Relaxed structures: P

Biaxial strain was applied to a sheet of pure P in its plane. Positive strain is tensile. Only the atoms relaxed in the strained cells.

A sheet of P, -1.6% biaxial strain in its plane, relaxed in PBE (VASP):
4
Lattice="4.549 0 0 0 3.2465 0 0 0 15.1618" pbc="T T F"
P 2.665 0 6.522
P 4.158 1.623 6.522
P 1.884 0 8.639
P 0.391 1.623 8.639

A sheet of P, -0.8% biaxial strain in its plane, relaxed in PBE (VASP):
4
Lattice="4.586 0 0 0 3.2729 0 0 0 15.1618" pbc="T T F"
P 2.694 0 6.526
P 4.185 1.636 6.526
P 1.892 0 8.636
P 0.401 1.636 8.636

A sheet of P, +0.8% biaxial strain in its plane, relaxed in PBE (VASP):
4
Lattice="4.66 0 0 0 3.3257 0 0 0 15.1618" pbc="T T F"
P 2.753 0 6.533
P 4.237 1.663 6.533
P 1.907 0 8.629
P 0.423 1.663 8.629

A sheet of P, +1.6% biaxial strain in its plane, relaxed in PBE (VASP):
4
Lattice="4.6969 0 0 0 3.3521 0 0 0 15.1618" pbc="T T F"
P 2.782 0 6.537
P 4.264 1.676 6.537
P 1.915 0 8.625
P 0.433 1.676 8.625
